Relaxed structures: Mn2CoGe

In Mn2CoGe, one Co atom in 8 was replaced by Ga, Pd or Au. All runs used one cell of 32 atoms, in which the atoms and the lattice relaxed.

Ga substituting for Co in Mn2CoGe (F-43m), 1 in 8, spin-polarized, relaxed in r2SCAN (doubtful):
{"group": "F-43m", "cell": {"a": 11.762}, "sites": [["Co", "4c", 0.25, 0.25, 0.25], ["Co", "24f", 0, 0, 0.248], ["Ga", "4d", 0.25, 0.25, 0.75], ["Ge", "16e", 0.1174, 0.1174, 0.8826], ["Ge", "16e", 0.1225, 0.1225, 0.3775], ["Mn", "4a", 0, 0, 0], ["Mn", "4b", 0, 0, 0.5], ["Mn", "16e", 0.1235, 0.1235, 0.6235], ["Mn", "16e", 0.1264, 0.1264, 0.1264], ["Mn", "24g", 0.0008, 0.25, 0.75]]}

Ga substituting for Co in Mn2CoGe (F-43m), 1 in 8, spin-polarized, relaxed in PBEsol (doubtful):
{"group": "F-43m", "cell": {"a": 11.352}, "sites": [["Co", "4c", 0.25, 0.25, 0.25], ["Co", "24f", 0, 0, 0.2512], ["Ga", "4d", 0.25, 0.25, 0.75], ["Ge", "16e", 0.1193, 0.1193, 0.8807], ["Ge", "16e", 0.1251, 0.1251, 0.3749], ["Mn", "4a", 0, 0, 0], ["Mn", "4b", 0, 0, 0.5], ["Mn", "16e", 0.1241, 0.1241, 0.6241], ["Mn", "16e", 0.1262, 0.1262, 0.1262], ["Mn", "24g", 0.0016, 0.25, 0.75]]}

Pd substituting for Co in Mn2CoGe (F-43m), 1 in 8, spin-polarized, relaxed in r2SCAN (doubtful):
{"group": "F-43m", "cell": {"a": 11.889}, "sites": [["Co", "4c", 0.25, 0.25, 0.25], ["Co", "24f", 0, 0, 0.2513], ["Ge", "16e", 0.1195, 0.1195, 0.8805], ["Ge", "16e", 0.126, 0.126, 0.374], ["Mn", "4a", 0, 0, 0], ["Mn", "4b", 0, 0, 0.5], ["Mn", "16e", 0.1178, 0.1178, 0.6178], ["Mn", "16e", 0.1235, 0.1235, 0.1235], ["Mn", "24g", 0.003, 0.25, 0.75], ["Pd", "4d", 0.25, 0.25, 0.75]]}

Pd substituting for Co in Mn2CoGe (F-43m), 1 in 8, spin-polarized, relaxed in PBEsol (doubtful):
{"group": "F-43m", "cell": {"a": 11.36}, "sites": [["Co", "4c", 0.25, 0.25, 0.25], ["Co", "24f", 0, 0, 0.2508], ["Ge", "16e", 0.1206, 0.1206, 0.8794], ["Ge", "16e", 0.1265, 0.1265, 0.3735], ["Mn", "4a", 0, 0, 0], ["Mn", "4b", 0, 0, 0.5], ["Mn", "16e", 0.1208, 0.1208, 0.6208], ["Mn", "16e", 0.1254, 0.1254, 0.1254], ["Mn", "24g", 0.0005, 0.25, 0.75], ["Pd", "4d", 0.25, 0.25, 0.75]]}

Au substituting for Co in Mn2CoGe (F-43m), 1 in 8, spin-polarized, relaxed in r2SCAN (doubtful):
{"group": "F-43m", "cell": {"a": 11.928}, "sites": [["Au", "4d", 0.25, 0.25, 0.75], ["Co", "4c", 0.25, 0.25, 0.25], ["Co", "24f", 0, 0, 0.2504], ["Ge", "16e", 0.1169, 0.1169, 0.8831], ["Ge", "16e", 0.1267, 0.1267, 0.3733], ["Mn", "4a", 0, 0, 0], ["Mn", "4b", 0, 0, 0.5], ["Mn", "16e", 0.1163, 0.1163, 0.6163], ["Mn", "16e", 0.124, 0.124, 0.124], ["Mn", "24g", 0.0038, 0.25, 0.75]]}

Au substituting for Co in Mn2CoGe (F-43m), 1 in 8, spin-polarized, relaxed in PBEsol:
{"group": "F-43m", "cell": {"a": 11.39}, "sites": [["Au", "4d", 0.25, 0.25, 0.75], ["Co", "4c", 0.25, 0.25, 0.25], ["Co", "24f", 0, 0, 0.2506], ["Ge", "16e", 0.1183, 0.1183, 0.8817], ["Ge", "16e", 0.1266, 0.1266, 0.3734], ["Mn", "4a", 0, 0, 0], ["Mn", "4b", 0, 0, 0.5], ["Mn", "16e", 0.1195, 0.1195, 0.6195], ["Mn", "16e", 0.1259, 0.1259, 0.1259], ["Mn", "24g", 0.0012, 0.25, 0.75]]}
